Relaxed structures: NbMo5N6

A uniaxial stress strained NbMo5N6 along [001]. Positive strain is tensile. Indices refer to the conventional cell of the ordered crystal (C2/m). On the hexagonal axes of the simpler crystal in which Nb and Mo aren't told apart, [001] is of the type <10-11>. The atoms and the rest of the lattice relaxed, so that the only stress is the imposed one.

NbMo5N6 (C2/m), unstable to distortion according to a learned potential, relaxed in PBEsol (VASP):
{"group": "C2/m", "cell": {"a": 12.358, "b": 2.846, "c": 7.509, "beta": 115.54}, "sites": [["Mo", "2d", 0, 0.5, 0.5], ["Mo", "4i", 0.1674, 0, 0.8345], ["Mo", "4i", 0.1695, 0.5, 0.3397], ["N", "4i", 0.0289, 0, 0.308], ["N", "4i", 0.1401, 0.5, 0.0286], ["N", "4i", 0.1935, 0.5, 0.6401], ["Nb", "2a", 0, 0, 0]]}

NbMo5N6 (C2/m), -3% uniaxial strain along [001], relaxed in r2SCAN (VASP):
{"group": "C2/m", "cell": {"a": 12.437, "b": 2.896, "c": 7.335, "beta": 114.92}, "sites": [["Mo", "2d", 0, 0.5, 0.5], ["Mo", "4i", 0.1677, 0, 0.8354], ["Mo", "4i", 0.1706, 0.5, 0.3406], ["N", "4i", 0.0301, 0, 0.3097], ["N", "4i", 0.1385, 0.5, 0.0269], ["N", "4i", 0.1942, 0.5, 0.6428], ["Nb", "2a", 0, 0, 0]]}

NbMo5N6 (C2/m), -3% uniaxial strain along [001], relaxed in PBEsol (VASP):
{"group": "C2/m", "cell": {"a": 12.348, "b": 2.878, "c": 7.283, "beta": 115.02}, "sites": [["Mo", "2d", 0, 0.5, 0.5], ["Mo", "4i", 0.1674, 0, 0.8346], ["Mo", "4i", 0.1697, 0.5, 0.3388], ["N", "4i", 0.0301, 0, 0.3105], ["N", "4i", 0.1389, 0.5, 0.0263], ["N", "4i", 0.1946, 0.5, 0.6424], ["Nb", "2a", 0, 0, 0]]}

NbMo5N6 (C2/m), -1.5% uniaxial strain along [001], relaxed in r2SCAN (VASP):
{"group": "C2/m", "cell": {"a": 12.441, "b": 2.88, "c": 7.449, "beta": 115.2}, "sites": [["Mo", "2d", 0, 0.5, 0.5], ["Mo", "4i", 0.1678, 0, 0.8354], ["Mo", "4i", 0.1705, 0.5, 0.3411], ["N", "4i", 0.0295, 0, 0.3085], ["N", "4i", 0.1391, 0.5, 0.0281], ["N", "4i", 0.1936, 0.5, 0.6416], ["Nb", "2a", 0, 0, 0]]}

NbMo5N6 (C2/m), -1.5% uniaxial strain along [001], relaxed in PBEsol (VASP):
{"group": "C2/m", "cell": {"a": 12.354, "b": 2.861, "c": 7.396, "beta": 115.28}, "sites": [["Mo", "2d", 0, 0.5, 0.5], ["Mo", "4i", 0.1674, 0, 0.8345], ["Mo", "4i", 0.1696, 0.5, 0.3392], ["N", "4i", 0.0295, 0, 0.3091], ["N", "4i", 0.1396, 0.5, 0.0276], ["N", "4i", 0.194, 0.5, 0.6411], ["Nb", "2a", 0, 0, 0]]}

NbMo5N6 (C2/m), +1.5% uniaxial strain along [001], relaxed in r2SCAN (VASP):
{"group": "C2/m", "cell": {"a": 12.446, "b": 2.852, "c": 7.676, "beta": 115.78}, "sites": [["Mo", "2d", 0, 0.5, 0.5], ["Mo", "4i", 0.168, 0, 0.8358], ["Mo", "4i", 0.1705, 0.5, 0.3429], ["N", "4i", 0.0286, 0, 0.3066], ["N", "4i", 0.1399, 0.5, 0.03], ["N", "4i", 0.1927, 0.5, 0.6401], ["Nb", "2a", 0, 0, 0]]}

NbMo5N6 (C2/m), +1.5% uniaxial strain along [001], relaxed in PBEsol (VASP):
{"group": "C2/m", "cell": {"a": 12.363, "b": 2.833, "c": 7.621, "beta": 115.81}, "sites": [["Mo", "2d", 0, 0.5, 0.5], ["Mo", "4i", 0.1675, 0, 0.8345], ["Mo", "4i", 0.1695, 0.5, 0.3403], ["N", "4i", 0.0284, 0, 0.3071], ["N", "4i", 0.1406, 0.5, 0.0294], ["N", "4i", 0.193, 0.5, 0.6393], ["Nb", "2a", 0, 0, 0]]}

NbMo5N6 (C2/m), +3% uniaxial strain along [001], relaxed in r2SCAN (VASP):
{"group": "C2/m", "cell": {"a": 12.45, "b": 2.84, "c": 7.789, "beta": 116.07}, "sites": [["Mo", "2d", 0, 0.5, 0.5], ["Mo", "4i", 0.1682, 0, 0.8363], ["Mo", "4i", 0.1705, 0.5, 0.3441], ["N", "4i", 0.0282, 0, 0.306], ["N", "4i", 0.1402, 0.5, 0.0307], ["N", "4i", 0.1924, 0.5, 0.6397], ["Nb", "2a", 0, 0, 0]]}

NbMo5N6 (C2/m), +3% uniaxial strain along [001], relaxed in PBEsol (VASP):
{"group": "C2/m", "cell": {"a": 12.368, "b": 2.821, "c": 7.734, "beta": 116.1}, "sites": [["Mo", "2d", 0, 0.5, 0.5], ["Mo", "4i", 0.1675, 0, 0.8347], ["Mo", "4i", 0.1695, 0.5, 0.3413], ["N", "4i", 0.0281, 0, 0.3065], ["N", "4i", 0.1409, 0.5, 0.0298], ["N", "4i", 0.1927, 0.5, 0.6388], ["Nb", "2a", 0, 0, 0]]}

NbMo5N6 (C2/m), +3% uniaxial strain along [001], other dimensions held, relaxed in r2SCAN (VASP):
{"group": "C2/m", "cell": {"a": 12.513, "b": 2.865, "c": 7.789, "beta": 116.16}, "sites": [["Mo", "2d", 0, 0.5, 0.5], ["Mo", "4i", 0.1683, 0, 0.8363], ["Mo", "4i", 0.1706, 0.5, 0.3444], ["N", "4i", 0.0286, 0, 0.3066], ["N", "4i", 0.1397, 0.5, 0.0298], ["N", "4i", 0.1927, 0.5, 0.6402], ["Nb", "2a", 0, 0, 0]]}

NbMo5N6 (C2/m), +3% uniaxial strain along [001], other dimensions held, relaxed in PBEsol (VASP):
{"group": "C2/m", "cell": {"a": 12.427, "b": 2.846, "c": 7.734, "beta": 116.21}, "sites": [["Mo", "2d", 0, 0.5, 0.5], ["Mo", "4i", 0.1676, 0, 0.8347], ["Mo", "4i", 0.1695, 0.5, 0.3414], ["N", "4i", 0.0284, 0, 0.3072], ["N", "4i", 0.1404, 0.5, 0.0289], ["N", "4i", 0.1931, 0.5, 0.6394], ["Nb", "2a", 0, 0, 0]]}
